Trigonal WAl3CN3 from first principles

This crystal was derived from WMo3CN3 (P3m1; itself made from MoN by substitution) by replacing Mo by Al.

Method
PBE: plane-wave DFT (Quantum ESPRESSO), gave the structure
PET-MAD-S 1.6: machine-learned potential, relaxed for itself
r2SCAN: meta-GGA DFT (VASP), relaxed for itself

Computing times, on virtual CPUs of a shared server
Method | k-points | One run
PBE (Quantum ESPRESSO) | 14×14×3 | 66 s on 6 CPUs
r2SCAN (VASP) | 14×14×3 | not given
PET-MAD-S 1.6 | n/a | under 1 s on 1 CPU
One run is the wall time to compute the 8-atom cell from scratch, at fixed geometry with those k-points, plus any analysis of its bands, orbitals and charges, which differs between methods.

A machine-learned potential finds that this structure, once disturbed, distorts and gains at least 127 meV per atom. The density of states is a broadened average over interpolated bands, and can be 20% or more from the value at the Fermi level itself. The orbitals' densities at the program's own Fermi level add up to more than the PBE density of states. Two such values in three are over 10% too low, and some by half. The formation energy's elemental references include diamond-cubic C.

Structure
The crystal is trigonal, P3m1 (No. 156), with a = 2.929 Å, c = 10.428 Å. Its sites are C 1a (0, 0, 0.8762); N 1c (2/3, 1/3, 0.3786), 1a (0, 0, 0.6072), 1c (2/3, 1/3, 0.1253); Al 1b (1/3, 2/3, 0.7610), 1b (1/3, 2/3, 0.5150), 1b (1/3, 2/3, 0.9852); W 1b (1/3, 2/3, 0.2515).

Properties
Property | PBE | PET-MAD-S 1.6 | r2SCAN
Formation energy (eV/atom) | −0.412 | −0.616 | −0.595
Volume per atom (Å³) | 9.68 | 9.28 | 9.44
Density of states at E_F (states/eV per atom) | 0.12 | n/a | 0.12

It has no band gap in PBE, and the states at the Fermi level are mainly W d and C p.

Stability
At 0 K, PET-MAD-S 1.6 finds it unstable, with imaginary vibration at the zone centre (down to 106i cm⁻¹).